Relaxed structures: Pt2GeSi

One point defect at a time was put into Pt2GeSi: Ge vacancy; Si-on-Pt antisite (next to 2 Ge, 4 Pt and 4 Si); Pt vacancy (next to 4 Ge, 4 Pt and 2 Si). The perfect cell has 32 atoms. Its lattice was held, and the atoms relaxed.

A neutral Ge vacancy in Pt2GeSi (Pmc21), 32-atom cell, relaxed in LDA:
31
Lattice="0 5.9695 5.6263 0 -5.9695 5.6263 7.2769 0 5.6263" pbc="T T T"
Si 0.013 -2.009 3.874
Ge 1.819 0.913 4.625
Pt 0.003 -0.405 5.63
Pt 3.635 -0.405 5.63
Pt 1.819 3.268 5.626
Pt 1.819 -2.685 5.706
Si 0.015 1.956 6.637
Si 3.623 1.956 6.637
Si 0.028 -3.912 6.707
Si 3.611 -3.912 6.707
Ge 5.407 -0.94 7.408
Ge 1.819 5.005 7.396
Pt 3.665 -5.586 8.399
Pt 0.049 0.399 8.432
Pt 3.589 0.399 8.432
Pt 7.251 0.383 8.399
Pt 1.819 2.693 8.442
Pt 1.819 -3.318 8.479
Pt 5.441 -3.249 8.495
Pt 5.474 2.72 8.495
Si 0.096 -1.921 9.328
Si 3.543 -1.921 9.328
Si 3.626 3.96 9.5
Ge 5.458 -5.027 10.216
Ge 5.457 0.942 10.216
Ge 1.819 0.977 10.231
Pt 3.641 -0.431 11.201
Pt 7.274 5.538 11.201
Pt 5.479 -2.715 11.304
Pt 5.437 3.255 11.304
Ge 5.508 -0.94 13.034

A neutral Si-on-Pt antisite (next to 2 Ge, 4 Pt and 4 Si) in Pt2GeSi (Pmc21), 32-atom cell, relaxed in LDA:
32
Lattice="0 5.9695 5.6263 0 -5.9695 5.6263 7.2769 0 5.6263" pbc="T T T"
Ge 1.819 1.009 4.439
Pt 0.017 -0.424 5.596
Pt 3.621 -0.424 5.596
Pt 0.012 5.546 5.62
Pt 1.819 3.251 5.664
Pt 1.819 -2.763 5.897
Si 0.016 2.007 6.628
Si 3.622 2.007 6.628
Ge 5.393 -0.998 7.394
Ge 1.819 -0.744 7.387
Ge 1.819 4.982 7.458
Pt 3.701 -5.663 8.43
Pt 5.419 -3.305 8.424
Si 1.819 -3.016 8.411
Pt 7.215 0.306 8.43
Pt 3.671 0.482 8.428
Pt 5.496 2.664 8.424
Pt 1.819 2.704 8.555
Si 3.653 -1.96 9.434
Si 7.262 4.01 9.434
Si 7.245 -2.036 9.47
Si 3.67 3.934 9.47
Ge 5.448 -5.031 10.234
Ge 5.467 0.939 10.234
Ge 1.819 0.971 10.284
Pt 5.435 -2.704 11.228
Pt 3.626 -0.424 11.247
Pt 5.48 3.265 11.228
Si 7.186 -4.035 12.286
Si 3.73 1.934 12.286
Ge 5.522 -0.998 13.02
Pt 7.244 0.482 14.054

A neutral Pt vacancy (next to 4 Ge, 4 Pt and 2 Si) in Pt2GeSi (Pmc21), 32-atom cell, relaxed in LDA:
31
Lattice="0 5.9695 5.6263 0 -5.9695 5.6263 7.2769 0 5.6263" pbc="T T T"
Si 0 -1.972 3.79
Si 0 3.995 3.865
Ge 1.765 0.947 4.559
Pt 1.815 -2.678 5.635
Pt 0 -0.388 5.561
Pt 3.616 -0.373 5.591
Pt 1.82 3.32 5.651
Pt 0 5.655 5.652
Si 3.641 -3.964 6.644
Si 3.636 2.005 6.644
Si 0 -4.007 6.736
Si 0 1.992 6.668
Ge 1.874 -0.945 7.415
Ge 5.703 -0.938 7.513
Ge 1.574 5.031 7.513
Pt 3.488 -5.605 8.389
Pt 5.406 -3.365 8.434
Pt 0 0.35 8.416
Pt 3.789 0.364 8.389
Pt 1.871 2.604 8.434
Pt 1.733 -3.278 8.45
Pt 5.544 2.691 8.45
Si 3.635 -2.019 9.469
Si 3.642 3.951 9.469
Ge 5.428 -5.01 10.225
Ge 5.512 0.947 10.185
Ge 1.849 0.96 10.225
Pt 3.661 -0.373 11.217
Pt 5.462 -2.678 11.261
Pt 5.457 3.32 11.277
Ge 5.403 -0.945 13.042
